Relaxed structures: Na2AgTlCl6

In Na2AgTlCl6, a fraction x of the Cl atoms was replaced by Br. Every composition used one cell of 10 atoms with 6 of these sites, and the atoms and the lattice relaxed.

Na2AgTlCl6 (R3), relaxed in LDA (VASP):
{"group": "R3", "cell": {"a": 6.734, "c": 17.822}, "sites": [["Ag", "3a", 0, 0, 0.201], ["Cl", "9b", 0.0388, 0.6853, 0.2688], ["Cl", "9b", 0.0473, 0.3461, 0.7716], ["Na", "3a", 0, 0, 0.4942], ["Na", "3a", 0, 0, 0.9995], ["Tl", "3a", 0, 0, 0.6951]]}

Na2AgTlCl6 (R3), relaxed in GAM (VASP):
{"group": "R3", "cell": {"a": 7.038, "c": 18.791}, "sites": [["Ag", "3a", 0, 0, 0.2078], ["Cl", "9b", 0.0361, 0.3367, 0.7677], ["Cl", "9b", 0.0381, 0.6716, 0.2701], ["Na", "3a", 0, 0, 0.0016], ["Na", "3a", 0, 0, 0.4934], ["Tl", "3a", 0, 0, 0.6949]]}

Na2AgTlCl6 (R3), relaxed in r2SCAN+SOC (our DFT code):
{"group": "R3", "cell": {"a": 6.882, "c": 18.385}, "sites": [["Ag", "3a", 0, 0, 0.2009], ["Cl", "9b", 0.0409, 0.6825, 0.2705], ["Cl", "9b", 0.0415, 0.3388, 0.7694], ["Na", "3a", 0, 0, 0.001], ["Na", "3a", 0, 0, 0.4953], ["Tl", "3a", 0, 0, 0.6942]]}

Na2AgTlCl6 (R3), relaxed in HISS (our DFT code):
{"group": "R3", "cell": {"a": 6.914, "c": 18.355}, "sites": [["Ag", "3a", 0, 0, 0.2071], ["Cl", "9b", 0.0006, 0.3739, 0.4341], ["Cl", "9b", 0.045, 0.6781, 0.271], ["Na", "3a", 0, 0, 0.0009], ["Na", "3a", 0, 0, 0.493], ["Tl", "3a", 0, 0, 0.6944]]}

Na2AgTlBr2Cl4 (P1), relaxed in PBEsol (our DFT code):
10
Lattice="3.6057 1.9932 6.1956 -3.4554 1.984 6.1145 0.0637 -4.0128 6.1639" pbc="T T T"
Tl 0.063 -0.046 5.638
Na 3.484 1.862 6.233
Br 1.315 -1.801 7.323
Cl -2.014 -0.138 7.349
Cl 0.97 1.886 7.315
Na 0.189 0.141 9.362
Br -1.254 -2.272 10.325
Cl 2.777 -0.115 10.447
Cl -1.176 2.304 10.355
Ag 0.214 0.012 14.778

Na2AgTlBr2Cl4 (P1), relaxed in r2SCAN+SOC (our DFT code):
10
Lattice="3.5879 2.0105 6.2774 -3.4727 1.9929 6.218 0.039 -4.0325 6.2546" pbc="T T T"
Tl 0.045 -0.05 5.74
Na 3.466 1.888 6.252
Br 1.232 -1.837 7.436
Cl -2.04 -0.084 7.447
Cl 0.999 1.862 7.423
Na 0.15 0.144 9.461
Br -1.242 -2.244 10.531
Cl 2.697 -0.076 10.626
Cl -1.213 2.259 10.554
Ag 0.186 0.018 14.975

Na2AgTlBr2Cl4 (P1), relaxed in LDA (CP2K):
10
Lattice="3.602 1.957 6.063 -3.4148 1.9571 5.9589 0.09 -3.9639 6.0242" pbc="T T T"
Tl 0.086 -0.051 5.488
Na 3.486 1.807 6.102
Br 1.309 -1.818 7.18
Cl -1.965 -0.073 7.226
Cl 1.022 1.846 7.164
Na 0.22 0.126 9.189
Br -1.225 -2.235 10.056
Cl -1.119 2.278 10.072
Cl 2.765 -0.158 10.217
Ag 0.268 0.012 14.378

Na2AgTlBr3Cl3 (P1), relaxed in PBEsol (our DFT code):
10
Lattice="3.5179 2.1009 6.2251 -3.4845 2.057 6.2214 -0.0227 -4.0772 6.2019" pbc="T T T"
Tl -0.048 0.024 5.696
Br 1.248 -1.771 7.394
Br -2.18 -0.081 7.436
Cl 0.933 1.911 7.401
Na 0.093 -0.027 9.496
Br -1.281 2.42 10.414
Cl -1.406 -2.23 10.513
Cl 2.657 0.059 10.495
Na 3.374 -1.879 12.374
Ag 0.153 -0.041 14.919

Na2AgTlBr3Cl3 (P1), relaxed in LDA (VASP):
10
Lattice="3.4735 2.0312 6.1158 -3.4065 1.9539 6.105 -0.0357 -4.0188 6.1258" pbc="T T T"
Tl -0.038 -0.008 5.608
Br 1.223 -1.813 7.282
Br -2.156 -0.098 7.318
Cl 0.973 1.827 7.323
Na 0.098 -0.103 9.323
Br -1.219 2.272 10.225
Cl 2.61 -0.024 10.291
Cl -1.372 -2.207 10.36
Na 3.297 -1.894 12.169
Ag 0.163 -0.092 14.702

Na2AgTlBr3Cl3 (P1), relaxed in r2SCAN+SOC (our DFT code):
10
Lattice="3.5149 2.1723 6.3576 -3.465 2.1473 6.3374 0.0027 -4.0483 6.2631" pbc="T T T"
Tl -0.045 0.08 5.817
Br 1.194 -1.748 7.519
Cl 0.995 1.957 7.516
Br -2.171 0.063 7.569
Na 0.108 0.085 9.611
Cl -1.325 -2.112 10.691
Cl 2.602 0.232 10.741
Br -1.237 2.501 10.665
Na 3.417 -1.766 12.491
Ag 0.217 0.05 15.105

Na2AgTlBr5Cl (P1), relaxed in PBEsol (our DFT code):
10
Lattice="3.5914 2.045 6.2969 -3.6167 2.0279 6.3164 -0.0274 -4.1556 6.3335" pbc="T T T"
Tl -0.038 -0.055 5.793
Br 1.228 -1.851 7.517
Br -2.231 -0.196 7.525
Br 0.926 1.951 7.532
Na 0.123 -0.049 9.643
Br -1.462 -2.367 10.622
Br -1.384 2.311 10.576
Cl 2.714 -0.125 10.676
Na 3.507 -2.087 12.58
Ag -0.054 -0.014 15.218

Na2AgTlBr5Cl (P1), relaxed in r2SCAN+SOC (our DFT code):
10
Lattice="3.5844 2.0536 6.3936 -3.6355 2.0343 6.4288 -0.0422 -4.1684 6.4377" pbc="T T T"
Tl -0.051 -0.053 5.912
Br 1.164 -1.887 7.641
Br -2.252 -0.149 7.63
Br 0.966 1.932 7.651
Na 0.1 -0.047 9.761
Br -1.443 -2.342 10.84
Br -1.414 2.257 10.801
Cl 2.655 -0.092 10.875
Na 3.483 -2.086 12.718
Ag -0.083 -0.011 15.461

Na2AgTlBr5Cl (P1), relaxed in LDA (CP2K):
10
Lattice="3.5602 2.0127 6.1723 -3.5884 1.991 6.1944 -0.0328 -4.1138 6.2188" pbc="T T T"
Tl -0.046 -0.07 5.669
Br 1.172 -1.877 7.402
Br -2.229 -0.156 7.411
Br 0.967 1.902 7.413
Na 0.124 -0.057 9.504
Br -1.361 2.262 10.346
Br -1.46 -2.316 10.418
Cl 2.68 -0.164 10.443
Na 3.467 -2.085 12.328
Ag -0.059 -0.035 14.886

Na2AgTlBr6 (R3), relaxed in PBEsol (our DFT code):
{"group": "R3", "cell": {"a": 7.249, "c": 19.078}, "sites": [["Ag", "3a", 0, 0, 0.8014], ["Br", "9b", 0.0118, 0.3859, 0.5609], ["Br", "9b", 0.0143, 0.6374, 0.064], ["Na", "3a", 0, 0, 0.0018], ["Na", "3a", 0, 0, 0.5056], ["Tl", "3a", 0, 0, 0.3056]]}

Na2AgTlBr6 (R3), relaxed in LDA (VASP):
{"group": "R3", "cell": {"a": 7.11, "c": 18.775}, "sites": [["Ag", "3a", 0, 0, 0.801], ["Br", "9b", 0.0137, 0.382, 0.5607], ["Br", "9b", 0.0144, 0.6441, 0.0651], ["Na", "3a", 0, 0, 0.0001], ["Na", "3a", 0, 0, 0.5046], ["Tl", "3a", 0, 0, 0.3058]]}

Na2AgTlBr6 (R3), relaxed in GAM (VASP):
{"group": "R3", "cell": {"a": 7.506, "c": 19.969}, "sites": [["Ag", "3a", 0, 0, 0.7919], ["Br", "9b", 0.0072, 0.3731, 0.5644], ["Br", "9b", 0.0082, 0.7024, 0.3982], ["Na", "3a", 0, 0, 0.5058], ["Na", "3a", 0, 0, 0.9982], ["Tl", "3a", 0, 0, 0.3052]]}

Na2AgTlBr6 (R3), relaxed in r2SCAN+SOC (our DFT code):
{"group": "R3", "cell": {"a": 7.267, "c": 19.403}, "sites": [["Ag", "3a", 0, 0, 0.1983], ["Br", "9b", 0.039, 0.6876, 0.2699], ["Br", "9b", 0.0429, 0.3401, 0.7705], ["Na", "3a", 0, 0, 0.0015], ["Na", "3a", 0, 0, 0.4969], ["Tl", "3a", 0, 0, 0.6932]]}

Na2AgTlBr6 (R3), relaxed in HSE06 (our DFT code):
{"group": "R3", "cell": {"a": 7.335, "c": 19.407}, "sites": [["Ag", "3a", 0, 0, 0.7933], ["Br", "9b", 0.0031, 0.3769, 0.5645], ["Br", "9b", 0.0156, 0.7093, 0.3971], ["Na", "3a", 0, 0, 0.5062], ["Na", "3a", 0, 0, 0.9987], ["Tl", "3a", 0, 0, 0.306]]}

Na2AgTlBr6 (R3), relaxed in HISS (our DFT code):
{"group": "R3", "cell": {"a": 7.299, "c": 19.282}, "sites": [["Ag", "3a", 0, 0, 0.7942], ["Br", "9b", 0.0012, 0.3766, 0.5645], ["Br", "9b", 0.016, 0.7105, 0.3965], ["Na", "3a", 0, 0, 0.5067], ["Na", "3a", 0, 0, 0.999], ["Tl", "3a", 0, 0, 0.306]]}
